Relaxed structures: PbTe2

Shear strain was applied to PbTe2 between [110] and [001]. The strain is the decrease of the right angle between them, in hundredths of a radian. Only the atoms relaxed in the strained cells.

PbTe2 (I4/mcm), relaxed in LDA (CP2K):
{"group": "I4/mcm", "cell": {"a": 6.876, "c": 7.974}, "sites": [["Pb", "4a", 0, 0, 0.25], ["Te", "8h", 0.1447, 0.3553, 0]]}

PbTe2 (I4/mcm), +2.25% shear strain between [110] and [001], relaxed in r2SCAN (our DFT code):
{"group": "C2/m", "cell": {"a": 8.159, "b": 9.971, "c": 6.371, "beta": 128.52}, "sites": [["Pb", "4g", 0, 0.2454, 0], ["Te", "4h", 0, 0.3607, 0.5], ["Te", "4i", 0.141, 0, 0.7786]]}

PbTe2 (I4/mcm), +2.25% shear strain between [110] and [001], relaxed in PBEsol (our DFT code):
{"group": "C2/m", "cell": {"a": 8.07, "b": 9.771, "c": 6.266, "beta": 128.78}, "sites": [["Pb", "4g", 0, 0.2464, 0], ["Te", "4h", 0, 0.3571, 0.5], ["Te", "4i", 0.1461, 0, 0.7859]]}

PbTe2 (I4/mcm), +2.25% shear strain between [110] and [001], relaxed in HSE06 (our DFT code):
{"group": "C2/m", "cell": {"a": 8.147, "b": 9.907, "c": 6.342, "beta": 128.66}, "sites": [["Pb", "4g", 0, 0.2457, 0], ["Te", "4h", 0, 0.3606, 0.5], ["Te", "4i", 0.141, 0, 0.7787]]}

PbTe2 (I4/mcm), +2.25% shear strain between [110] and [001], relaxed in LDA (CP2K):
{"group": "C2/m", "cell": {"a": 7.974, "b": 9.724, "c": 6.218, "beta": 128.58}, "sites": [["Pb", "4g", 0, 0.2426, 0], ["Te", "4h", 0, 0.3554, 0.5], ["Te", "4i", 0.1494, 0, 0.7892]]}

PbTe2 (I4/mcm), +4.5% shear strain between [110] and [001], relaxed in r2SCAN (our DFT code):
{"group": "C2/m", "cell": {"a": 8.161, "b": 9.971, "c": 6.3, "beta": 127.74}, "sites": [["Pb", "4g", 0, 0.2412, 0], ["Te", "4h", 0, 0.3608, 0.5], ["Te", "4i", 0.1425, 0, 0.7782]]}

PbTe2 (I4/mcm), +4.5% shear strain between [110] and [001], relaxed in PBEsol (our DFT code):
{"group": "C2/m", "cell": {"a": 8.071, "b": 9.771, "c": 6.196, "beta": 128.01}, "sites": [["Pb", "4g", 0, 0.2429, 0], ["Te", "4h", 0, 0.3572, 0.5], ["Te", "4i", 0.149, 0, 0.7855]]}

PbTe2 (I4/mcm), +4.5% shear strain between [110] and [001], relaxed in HSE06 (our DFT code):
{"group": "C2/m", "cell": {"a": 8.149, "b": 9.907, "c": 6.272, "beta": 127.89}, "sites": [["Pb", "4g", 0, 0.242, 0], ["Te", "4h", 0, 0.3607, 0.5], ["Te", "4i", 0.1424, 0, 0.7784]]}

PbTe2 (I4/mcm), +4.5% shear strain between [110] and [001], relaxed in LDA (CP2K):
{"group": "C2/m", "cell": {"a": 7.976, "b": 9.724, "c": 6.149, "beta": 127.81}, "sites": [["Pb", "4g", 0, 0.2372, 0], ["Te", "4h", 0, 0.3555, 0.5], ["Te", "4i", 0.1529, 0, 0.7887]]}

PbTe2 (I4/mcm), +6.75% shear strain between [110] and [001], relaxed in r2SCAN (our DFT code):
{"group": "C2/m", "cell": {"a": 8.164, "b": 9.971, "c": 6.229, "beta": 126.96}, "sites": [["Pb", "4g", 0, 0.2379, 0], ["Te", "4h", 0, 0.3608, 0.5], ["Te", "4i", 0.1437, 0, 0.7777]]}

PbTe2 (I4/mcm), +6.75% shear strain between [110] and [001], relaxed in PBEsol (our DFT code):
{"group": "C2/m", "cell": {"a": 8.074, "b": 9.771, "c": 6.126, "beta": 127.24}, "sites": [["Pb", "4g", 0, 0.2396, 0], ["Te", "4h", 0, 0.3573, 0.5], ["Te", "4i", 0.1518, 0, 0.785]]}

PbTe2 (I4/mcm), +6.75% shear strain between [110] and [001], relaxed in HSE06 (our DFT code):
{"group": "C2/m", "cell": {"a": 8.152, "b": 9.907, "c": 6.201, "beta": 127.11}, "sites": [["Pb", "4g", 0, 0.2391, 0], ["Te", "4h", 0, 0.3608, 0.5], ["Te", "4i", 0.1438, 0, 0.7778]]}

PbTe2 (I4/mcm), +6.75% shear strain between [110] and [001], relaxed in LDA (CP2K):
{"group": "C2/m", "cell": {"a": 7.978, "b": 9.724, "c": 6.08, "beta": 127.03}, "sites": [["Pb", "4g", 0, 0.2332, 0], ["Te", "4h", 0, 0.3556, 0.5], ["Te", "4i", 0.1556, 0, 0.788]]}
